Relaxed structures: Cd3ZnS3Te

Films of Cd3ZnS3Te with (010) faces were cut to different thicknesses. Each has the bulk's composition, and bare surfaces. Indices refer to the conventional cell of the ordered crystal (Cm). The in-plane lattice was held at the bulk's, and all atoms relaxed.

The (010) surface of Cd3ZnS3Te (Cm), 4.1 Å film, relaxed in HSE06:
16
Lattice="13.855 0.0023 0 -0.0229 7.2536 0 0 0 15.0661" pbc="T T F"
Te 4.55 1.202 5.959
S 11.368 1.168 6.337
S 7.88 6.166 6.465
S 0.897 5.995 6.635
Zn 6.894 0.862 7.04
Cd 13.65 0.873 7.214
Cd 3.29 6.335 7.19
Cd 10.209 6.423 7.253
Cd 3.293 2.795 7.813
Cd 10.229 2.709 7.876
Cd 6.711 4.498 7.852
Zn 13.81 4.49 8.026
S 7.836 2.37 8.431
S 0.964 2.538 8.601
S 4.429 4.793 8.729
Te 11.466 4.83 9.107

The (010) surface of Cd3ZnS3Te (Cm), 4.1 Å film, relaxed in PBEsol:
16
Lattice="13.7277 0.0002 0 -0.0238 7.1597 0 0 0 15.0661" pbc="T T F"
Te 4.518 1.168 5.963
S 11.265 1.139 6.311
S 7.809 6.098 6.449
S 0.886 5.926 6.619
Zn 6.832 0.86 7.061
Cd 13.518 0.877 7.229
Cd 3.254 6.242 7.219
Cd 10.113 6.331 7.275
Cd 10.13 2.662 7.847
Cd 3.261 2.751 7.791
Cd 6.642 4.456 7.837
Zn 13.683 4.44 8.005
S 7.761 2.346 8.448
S 0.957 2.518 8.618
S 4.389 4.718 8.755
Te 11.37 4.747 9.103

The (010) surface of Cd3ZnS3Te (Cm), 4.1 Å film, relaxed in r2SCAN:
16
Lattice="13.844 -0.0039 0 -0.0261 7.2276 0 0 0 15.0661" pbc="T T F"
Te 4.559 1.196 5.96
S 11.358 1.16 6.308
S 7.866 6.144 6.459
S 0.895 5.964 6.638
Zn 6.889 0.852 7.046
Cd 13.629 0.862 7.216
Cd 3.286 6.315 7.211
Cd 10.195 6.4 7.261
Cd 3.286 2.788 7.805
Cd 10.221 2.699 7.855
Cd 6.694 4.478 7.85
Zn 13.798 4.464 8.02
S 7.83 2.348 8.428
S 0.957 2.532 8.607
S 4.423 4.776 8.758
Te 11.467 4.808 9.106

The (010) surface of Cd3ZnS3Te (Cm), 6.2 Å film, relaxed in HSE06:
24
Lattice="13.855 0.0023 0 -0.0229 7.2536 0 0 0 17.1323" pbc="T T F"
Te 4.487 1.47 6.087
S 11.308 1.316 6.341
S 7.696 6.075 6.453
S 0.897 5.864 6.563
Cd 10.101 6.456 6.735
Cd 3.297 6.366 6.82
Cd 13.647 0.791 6.899
Zn 6.831 0.844 6.963
Cd 10.446 2.225 8.566
S 7.804 2.261 8.566
S 0.894 2.433 8.566
Cd 3.511 2.47 8.566
Zn 0.331 4.785 8.566
Cd 7.004 4.8 8.566
Te 11.441 4.836 8.566
S 4.397 4.896 8.566
Zn 6.831 0.844 10.17
Cd 13.647 0.791 10.233
Cd 3.297 6.366 10.312
Cd 10.101 6.456 10.397
S 0.897 5.864 10.569
S 7.696 6.075 10.679
S 11.308 1.316 10.791
Te 4.487 1.47 11.045

The (010) surface of Cd3ZnS3Te (Cm), 6.2 Å film, relaxed in PBEsol:
24
Lattice="13.7277 0.0002 0 -0.0238 7.1597 0 0 0 17.1323" pbc="T T F"
Te 4.458 1.468 6.102
S 11.204 1.316 6.342
S 7.617 5.99 6.457
S 0.89 5.767 6.57
Cd 9.996 6.388 6.798
Cd 13.506 0.754 6.95
Cd 3.261 6.309 6.874
Zn 6.761 0.824 7.009
S 7.741 2.243 8.566
Cd 10.348 2.171 8.566
S 0.891 2.409 8.566
Cd 3.477 2.413 8.566
Zn 0.341 4.728 8.566
Cd 6.941 4.749 8.566
S 4.363 4.815 8.566
Te 11.36 4.756 8.566
Zn 6.761 0.824 10.123
Cd 13.506 0.754 10.182
Cd 3.261 6.309 10.258
Cd 9.996 6.388 10.335
S 0.89 5.767 10.562
S 7.617 5.99 10.675
S 11.204 1.316 10.79
Te 4.458 1.468 11.03

The (010) surface of Cd3ZnS3Te (Cm), 6.2 Å film, relaxed in r2SCAN:
24
Lattice="13.844 -0.0039 0 -0.0261 7.2276 0 0 0 17.1323" pbc="T T F"
Te 4.499 1.477 6.085
S 11.299 1.318 6.331
S 7.675 6.051 6.452
S 0.898 5.828 6.57
Cd 3.292 6.36 6.839
Cd 10.077 6.44 6.761
Cd 13.626 0.766 6.921
Zn 6.815 0.827 6.986
S 7.798 2.239 8.566
Cd 10.439 2.202 8.566
S 0.896 2.433 8.566
Cd 3.509 2.453 8.566
Zn 0.339 4.766 8.566
Cd 6.997 4.772 8.566
Te 11.445 4.812 8.566
S 4.398 4.875 8.566
Zn 6.815 0.827 10.146
Cd 13.626 0.766 10.212
Cd 3.292 6.36 10.293
Cd 10.077 6.44 10.372
S 0.898 5.828 10.563
S 7.675 6.051 10.681
S 11.299 1.318 10.801
Te 4.499 1.477 11.048

The (010) surface of Cd3ZnS3Te (Cm), 8.3 Å film, relaxed in HSE06:
32
Lattice="13.855 0.0023 0 -0.0229 7.2536 0 0 0 19.1984" pbc="T T F"
Te 4.502 1.386 5.934
S 11.297 1.284 6.251
S 7.674 6.109 6.448
S 0.906 5.937 6.687
Cd 10.073 6.465 6.788
Cd 13.578 0.816 7.037
Zn 6.787 0.861 7.027
Cd 3.31 6.408 7.002
Cd 3.439 2.508 8.268
Cd 10.374 2.255 8.38
Cd 6.994 4.79 8.482
S 7.787 2.278 8.573
S 0.874 2.479 8.586
Zn 0.237 4.78 8.567
S 4.397 4.845 8.637
Te 11.39 4.844 8.603
Te 4.474 1.216 10.595
Zn 7.176 1.154 10.631
S 11.336 1.219 10.562
S 0.848 5.903 10.625
S 7.79 6.107 10.613
Cd 0.078 1.162 10.717
Cd 3.435 5.881 10.819
Cd 10.355 6.136 10.931
Cd 10.248 2.783 12.196
Cd 6.639 4.441 12.162
Zn 13.703 4.489 12.172
Cd 3.157 2.837 12.411
S 7.845 2.312 12.511
S 0.758 2.481 12.751
S 4.358 4.91 12.948
Te 11.418 5.014 13.265

The (010) surface of Cd3ZnS3Te (Cm), 8.3 Å film, relaxed in PBEsol:
32
Lattice="13.7277 0.0002 0 -0.0238 7.1597 0 0 0 19.1984" pbc="T T F"
Te 4.471 1.372 5.948
S 11.192 1.275 6.256
S 7.593 6.02 6.475
S 0.903 5.853 6.721
Cd 9.965 6.401 6.869
Zn 6.712 0.84 7.072
Cd 13.432 0.788 7.097
Cd 3.278 6.36 7.088
Cd 3.408 2.458 8.269
Cd 10.274 2.208 8.384
Cd 6.935 4.732 8.514
S 7.718 2.249 8.582
S 0.873 2.458 8.59
Zn 0.241 4.726 8.594
Te 11.3 4.77 8.628
S 4.365 4.768 8.664
S 11.24 1.189 10.535
Zn 7.117 1.146 10.604
Te 4.448 1.19 10.571
S 0.842 5.829 10.617
S 7.725 6.038 10.608
Cd 0.083 1.153 10.684
Cd 3.398 5.788 10.815
Cd 10.26 6.038 10.929
Cd 10.154 2.78 12.11
Cd 6.556 4.368 12.101
Zn 13.564 4.42 12.126
Cd 3.113 2.821 12.33
S 7.779 2.273 12.477
S 0.741 2.44 12.723
S 4.316 4.855 12.943
Te 11.323 4.952 13.251

The (010) surface of Cd3ZnS3Te (Cm), 8.3 Å film, relaxed in r2SCAN:
32
Lattice="13.844 -0.0039 0 -0.0261 7.2276 0 0 0 19.1984" pbc="T T F"
Te 4.51 1.388 5.927
S 11.288 1.28 6.232
S 7.652 6.084 6.45
S 0.912 5.91 6.719
Cd 10.048 6.452 6.818
Zn 6.77 0.845 7.039
Cd 3.311 6.409 7.047
Cd 13.55 0.795 7.067
Cd 3.435 2.493 8.263
Cd 10.361 2.234 8.367
Cd 6.992 4.765 8.493
S 7.777 2.254 8.566
S 0.875 2.481 8.589
Zn 0.239 4.763 8.586
Te 11.388 4.819 8.606
S 4.401 4.822 8.657
S 11.336 1.206 10.542
Zn 7.174 1.147 10.612
Te 4.479 1.208 10.592
S 0.842 5.869 10.632
S 7.784 6.093 10.609
Cd 0.083 1.153 10.706
Cd 3.426 5.849 10.831
Cd 10.344 6.105 10.936
Cd 6.615 4.411 12.131
Cd 10.246 2.793 12.152
Zn 13.679 4.457 12.159
Cd 3.139 2.84 12.38
S 7.847 2.294 12.48
S 0.743 2.472 12.748
S 4.353 4.896 12.967
Te 11.419 5 13.271

The (010) surface of Cd3ZnS3Te (Cm), 10.3 Å film, relaxed in HSE06:
40
Lattice="13.855 0.0023 0 -0.0229 7.2536 0 0 0 21.2646" pbc="T T F"
Te 4.525 1.438 5.934
S 11.251 1.323 6.289
S 7.622 6.111 6.485
S 0.899 5.954 6.686
Cd 10.025 6.486 6.691
Cd 3.303 6.443 6.908
Cd 13.54 0.813 7.008
Zn 6.776 0.874 7.079
Cd 3.422 2.505 8.279
Te 11.409 4.808 8.392
Cd 10.37 2.227 8.492
S 0.857 2.493 8.548
S 4.386 4.849 8.519
Cd 6.973 4.785 8.544
Zn 0.245 4.808 8.596
S 7.778 2.278 8.652
Zn 7.091 1.128 10.632
Cd 0.104 1.183 10.632
S 11.345 1.188 10.632
Te 4.419 1.254 10.632
S 0.851 5.909 10.632
Cd 3.423 5.873 10.632
S 7.775 6.104 10.632
Cd 10.346 6.084 10.632
S 7.778 2.278 12.613
S 0.857 2.493 12.717
Zn 0.245 4.808 12.668
S 4.386 4.849 12.746
Cd 6.973 4.785 12.721
Cd 10.37 2.227 12.773
Te 11.409 4.808 12.873
Cd 3.422 2.505 12.985
Zn 6.776 0.874 14.185
Cd 13.54 0.813 14.257
Cd 3.303 6.443 14.357
S 0.899 5.954 14.578
Cd 10.025 6.486 14.573
S 7.622 6.111 14.78
S 11.251 1.323 14.975
Te 4.525 1.438 15.33

The (010) surface of Cd3ZnS3Te (Cm), 10.3 Å film, relaxed in PBEsol:
40
Lattice="13.7277 0.0002 0 -0.0238 7.1597 0 0 0 21.2646" pbc="T T F"
Te 4.496 1.432 5.968
S 11.146 1.325 6.318
S 7.535 6.023 6.519
S 0.894 5.866 6.728
Cd 9.911 6.428 6.782
Cd 3.269 6.397 7.001
Cd 13.393 0.78 7.088
Zn 6.701 0.853 7.145
Cd 3.385 2.455 8.299
Te 11.322 4.737 8.411
Cd 10.269 2.183 8.519
S 4.354 4.773 8.545
S 0.851 2.468 8.574
Zn 0.248 4.749 8.628
Cd 6.912 4.723 8.578
S 7.708 2.248 8.683
Zn 7.027 1.109 10.632
Cd 0.111 1.161 10.632
Te 4.388 1.237 10.632
S 11.253 1.17 10.632
S 0.844 5.828 10.632
Cd 3.391 5.787 10.632
S 7.715 6.03 10.632
Cd 10.259 5.992 10.632
S 7.708 2.248 12.581
Zn 0.248 4.749 12.636
Cd 10.269 2.183 12.746
S 0.851 2.468 12.691
Cd 6.912 4.723 12.687
S 4.354 4.773 12.719
Te 11.322 4.737 12.854
Cd 3.385 2.455 12.965
Zn 6.701 0.853 14.12
Cd 13.393 0.78 14.177
Cd 3.269 6.397 14.264
S 0.894 5.866 14.536
Cd 9.911 6.428 14.483
S 7.535 6.023 14.746
S 11.146 1.325 14.947
Te 4.496 1.432 15.296

The (010) surface of Cd3ZnS3Te (Cm), 10.3 Å film, relaxed in r2SCAN:
40
Lattice="13.844 -0.0039 0 -0.0261 7.2276 0 0 0 21.2646" pbc="T T F"
Te 4.541 1.447 5.933
S 11.239 1.325 6.284
S 7.596 6.086 6.495
S 0.907 5.928 6.711
Cd 9.995 6.476 6.726
Cd 3.306 6.448 6.943
Cd 13.512 0.789 7.041
Zn 6.76 0.858 7.106
Cd 3.415 2.491 8.276
Te 11.41 4.785 8.39
Cd 10.358 2.207 8.497
S 4.389 4.827 8.526
S 0.856 2.495 8.553
Zn 0.246 4.79 8.607
Cd 6.969 4.754 8.559
S 7.768 2.251 8.665
Zn 7.078 1.111 10.632
Cd 0.113 1.174 10.632
Te 4.418 1.247 10.632
S 11.347 1.18 10.632
Cd 3.411 5.841 10.632
S 0.841 5.876 10.632
S 7.771 6.085 10.632
Cd 10.34 6.05 10.632
S 7.768 2.251 12.6
S 0.856 2.495 12.711
Zn 0.246 4.79 12.657
S 4.389 4.827 12.738
Cd 6.969 4.754 12.706
Cd 10.358 2.207 12.767
Te 11.41 4.785 12.875
Cd 3.415 2.491 12.988
Cd 13.512 0.789 14.224
Zn 6.76 0.858 14.158
Cd 3.306 6.448 14.321
Cd 9.995 6.476 14.539
S 0.907 5.928 14.553
S 7.596 6.086 14.77
S 11.239 1.325 14.98
Te 4.541 1.447 15.332
